Relaxed structures: ScRuPtSn

One point defect at a time was put into ScRuPtSn: Ru-on-Sc antisite; Sc-on-Sn antisite; Pt-on-Sn antisite. The perfect cell has 32 atoms. Its lattice was held, and the atoms relaxed.

A neutral Ru-on-Sc antisite in ScRuPtSn (I-4m2), 32-atom cell, relaxed in r2SCAN:
{"group": "I-4m2", "cell": {"a": 8.635, "c": 14.384}, "sites": [["Pt", "8i", 0, 0.2476, 0.1299], ["Pt", "8i", 0, 0.2517, 0.621], ["Ru", "2a", 0, 0, 0], ["Ru", "8i", 0, 0.2421, 0.8773], ["Ru", "8i", 0, 0.2482, 0.3768], ["Sc", "2b", 0, 0, 0.5], ["Sc", "4f", 0, 0.5, 0.0023], ["Sc", "8h", 0.247, 0.253, 0.75], ["Sn", "2c", 0, 0.5, 0.25], ["Sn", "2d", 0, 0.5, 0.75], ["Sn", "4e", 0, 0, 0.2547], ["Sn", "8g", 0.241, 0.241, 0]]}

A neutral Ru-on-Sc antisite in ScRuPtSn (I-4m2), 32-atom cell, relaxed in PBEsol:
{"group": "I-4m2", "cell": {"a": 8.565, "c": 14.356}, "sites": [["Pt", "8i", 0, 0.2471, 0.1294], ["Pt", "8i", 0, 0.252, 0.6215], ["Ru", "2a", 0, 0, 0], ["Ru", "8i", 0, 0.2418, 0.8774], ["Ru", "8i", 0, 0.2484, 0.3767], ["Sc", "2b", 0, 0, 0.5], ["Sc", "4f", 0, 0.5, 0.0022], ["Sc", "8h", 0.2473, 0.2527, 0.75], ["Sn", "2c", 0, 0.5, 0.25], ["Sn", "2d", 0, 0.5, 0.75], ["Sn", "4e", 0, 0, 0.2547], ["Sn", "8g", 0.242, 0.242, 0]]}

A neutral Sc-on-Sn antisite in ScRuPtSn (I-4m2), 32-atom cell, relaxed in r2SCAN:
{"group": "I-4m2", "cell": {"a": 8.635, "c": 14.384}, "sites": [["Pt", "8i", 0, 0.2468, 0.3774], ["Pt", "8i", 0, 0.25, 0.8743], ["Ru", "8i", 0, 0.2496, 0.6231], ["Ru", "8i", 0, 0.2501, 0.1263], ["Sc", "2b", 0, 0, 0.5], ["Sc", "2c", 0, 0.5, 0.25], ["Sc", "2d", 0, 0.5, 0.75], ["Sc", "4e", 0, 0, 0.2524], ["Sc", "8g", 0.2475, 0.2475, 0], ["Sn", "2a", 0, 0, 0], ["Sn", "4f", 0, 0.5, 0.0012], ["Sn", "8h", 0.2493, 0.2507, 0.25]]}

A neutral Sc-on-Sn antisite in ScRuPtSn (I-4m2), 32-atom cell, relaxed in PBEsol:
{"group": "I-4m2", "cell": {"a": 8.565, "c": 14.356}, "sites": [["Pt", "8i", 0, 0.2469, 0.3774], ["Pt", "8i", 0, 0.25, 0.8743], ["Ru", "8i", 0, 0.2494, 0.6229], ["Ru", "8i", 0, 0.25, 0.1263], ["Sc", "2b", 0, 0, 0.5], ["Sc", "2c", 0, 0.5, 0.25], ["Sc", "2d", 0, 0.5, 0.75], ["Sc", "4e", 0, 0, 0.2525], ["Sc", "8g", 0.2475, 0.2475, 0], ["Sn", "2a", 0, 0, 0], ["Sn", "4f", 0, 0.5, 0.0011], ["Sn", "8h", 0.2494, 0.2506, 0.25]]}

A neutral Pt-on-Sn antisite in ScRuPtSn (I-4m2), 32-atom cell, relaxed in r2SCAN:
{"group": "I-4m2", "cell": {"a": 8.635, "c": 14.384}, "sites": [["Pt", "2b", 0, 0, 0.5], ["Pt", "8i", 0, 0.2467, 0.369], ["Pt", "8i", 0, 0.2518, 0.8794], ["Ru", "8i", 0, 0.2453, 0.6295], ["Ru", "8i", 0, 0.2513, 0.1234], ["Sc", "2c", 0, 0.5, 0.25], ["Sc", "2d", 0, 0.5, 0.75], ["Sc", "4e", 0, 0, 0.2444], ["Sc", "8g", 0.2362, 0.2362, 0.5], ["Sn", "2a", 0, 0, 0], ["Sn", "4f", 0, 0.5, 0.0012], ["Sn", "8h", 0.2487, 0.2513, 0.75]]}

A neutral Pt-on-Sn antisite in ScRuPtSn (I-4m2), 32-atom cell, relaxed in PBEsol:
{"group": "I-4m2", "cell": {"a": 8.565, "c": 14.356}, "sites": [["Pt", "2b", 0, 0, 0.5], ["Pt", "8i", 0, 0.2459, 0.37], ["Pt", "8i", 0, 0.252, 0.8789], ["Ru", "8i", 0, 0.2449, 0.6287], ["Ru", "8i", 0, 0.2511, 0.1238], ["Sc", "2c", 0, 0.5, 0.25], ["Sc", "2d", 0, 0.5, 0.75], ["Sc", "4e", 0, 0, 0.2447], ["Sc", "8g", 0.2373, 0.2373, 0.5], ["Sn", "2a", 0, 0, 0], ["Sn", "4f", 0, 0.5, 0.0014], ["Sn", "8h", 0.2488, 0.2512, 0.75]]}
